Relaxed structures: Ir2CuPtAl4

In Ir2CuPtAl4, every Pt atom was replaced by Co, Ni or Ag. Each began in the structure of Ir2CuPtAl4, and the atoms and the lattice relaxed within its symmetry.

Ir2CuPtAl4 (C222), relaxed in r2SCAN-L (VASP):
{"group": "C222", "cell": {"a": 5.168, "b": 8.202, "c": 5.237}, "sites": [["Al", "2c", 0, 0.5, 0.5], ["Al", "2d", 0, 0, 0.5], ["Al", "4k", 0.25, 0.25, 0.8288], ["Cu", "2a", 0, 0, 0], ["Ir", "4k", 0.25, 0.25, 0.3329], ["Pt", "2b", 0, 0.5, 0]]}

Ir2CoCuAl4 (C222), spin-polarized, relaxed in PBEsol (our DFT code):
{"group": "C222", "cell": {"a": 5.072, "b": 8.033, "c": 5.138}, "sites": [["Al", "2c", 0, 0.5, 0.5], ["Al", "2d", 0, 0, 0.5], ["Al", "4k", 0.25, 0.25, 0.8298], ["Co", "2b", 0, 0.5, 0], ["Cu", "2a", 0, 0, 0], ["Ir", "4k", 0.25, 0.25, 0.3204]]}

Ir2CoCuAl4 (C222), spin-polarized, relaxed in LDA (VASP):
{"group": "C222", "cell": {"a": 5.04, "b": 7.984, "c": 5.106}, "sites": [["Al", "2c", 0, 0.5, 0.5], ["Al", "2d", 0, 0, 0.5], ["Al", "4k", 0.25, 0.25, 0.831], ["Co", "2b", 0, 0.5, 0], ["Cu", "2a", 0, 0, 0], ["Ir", "4k", 0.25, 0.25, 0.3205]]}

Ir2CoCuAl4 (C222), spin-polarized, relaxed in HSE06 (our DFT code):
{"group": "C222", "cell": {"a": 5.097, "b": 8.105, "c": 5.182}, "sites": [["Al", "2c", 0, 0.5, 0.5], ["Al", "2d", 0, 0, 0.5], ["Al", "4k", 0.25, 0.25, 0.8294], ["Co", "2b", 0, 0.5, 0], ["Cu", "2a", 0, 0, 0], ["Ir", "4k", 0.25, 0.25, 0.3214]]}

Ir2CuNiAl4 (C222), relaxed in PBEsol (our DFT code):
{"group": "C222", "cell": {"a": 5.062, "b": 8.05, "c": 5.131}, "sites": [["Al", "2c", 0, 0.5, 0.5], ["Al", "2d", 0, 0, 0.5], ["Al", "4k", 0.25, 0.25, 0.8318], ["Cu", "2a", 0, 0, 0], ["Ir", "4k", 0.25, 0.25, 0.3223], ["Ni", "2b", 0, 0.5, 0]]}

Ir2CuNiAl4 (C222), relaxed in LDA (VASP):
{"group": "C222", "cell": {"a": 5.033, "b": 8.005, "c": 5.101}, "sites": [["Al", "2c", 0, 0.5, 0.5], ["Al", "2d", 0, 0, 0.5], ["Al", "4k", 0.25, 0.25, 0.8328], ["Cu", "2a", 0, 0, 0], ["Ir", "4k", 0.25, 0.25, 0.3222], ["Ni", "2b", 0, 0.5, 0]]}

Ir2CuNiAl4 (C222), relaxed in r2SCAN-L (VASP):
{"group": "C222", "cell": {"a": 5.081, "b": 8.081, "c": 5.151}, "sites": [["Al", "2c", 0, 0.5, 0.5], ["Al", "2d", 0, 0, 0.5], ["Al", "4k", 0.25, 0.25, 0.8313], ["Cu", "2a", 0, 0, 0], ["Ir", "4k", 0.25, 0.25, 0.3224], ["Ni", "2b", 0, 0.5, 0]]}

Ir2CuNiAl4 (C222), relaxed in HSE06 (our DFT code):
{"group": "C222", "cell": {"a": 5.061, "b": 8.079, "c": 5.128}, "sites": [["Al", "2c", 0, 0.5, 0.5], ["Al", "2d", 0, 0, 0.5], ["Al", "4k", 0.25, 0.25, 0.8338], ["Cu", "2a", 0, 0, 0], ["Ir", "4k", 0.25, 0.25, 0.3246], ["Ni", "2b", 0, 0.5, 0]]}

Ir2CuAgAl4 (C222), relaxed in PBEsol (our DFT code):
{"group": "C222", "cell": {"a": 5.144, "b": 8.179, "c": 5.266}, "sites": [["Ag", "2b", 0, 0.5, 0], ["Al", "2c", 0, 0.5, 0.5], ["Al", "2d", 0, 0, 0.5], ["Al", "4k", 0.25, 0.25, 0.8223], ["Cu", "2a", 0, 0, 0], ["Ir", "4k", 0.25, 0.25, 0.3242]]}

Ir2CuAgAl4 (C222), relaxed in LDA (VASP):
{"group": "C222", "cell": {"a": 5.112, "b": 8.132, "c": 5.237}, "sites": [["Ag", "2b", 0, 0.5, 0], ["Al", "2c", 0, 0.5, 0.5], ["Al", "2d", 0, 0, 0.5], ["Al", "4k", 0.25, 0.25, 0.8234], ["Cu", "2a", 0, 0, 0], ["Ir", "4k", 0.25, 0.25, 0.324]]}

Ir2CuAgAl4 (C222), relaxed in r2SCAN-L (VASP):
{"group": "C222", "cell": {"a": 5.166, "b": 8.221, "c": 5.292}, "sites": [["Ag", "2b", 0, 0.5, 0], ["Al", "2c", 0, 0.5, 0.5], ["Al", "2d", 0, 0, 0.5], ["Al", "4k", 0.25, 0.25, 0.821], ["Cu", "2a", 0, 0, 0], ["Ir", "4k", 0.25, 0.25, 0.3241]]}

Ir2CuAgAl4 (C222), relaxed in HSE06 (our DFT code):
{"group": "C222", "cell": {"a": 5.14, "b": 8.219, "c": 5.272}, "sites": [["Ag", "2b", 0, 0.5, 0], ["Al", "2c", 0, 0.5, 0.5], ["Al", "2d", 0, 0, 0.5], ["Al", "4k", 0.25, 0.25, 0.823], ["Cu", "2a", 0, 0, 0], ["Ir", "4k", 0.25, 0.25, 0.3263]]}
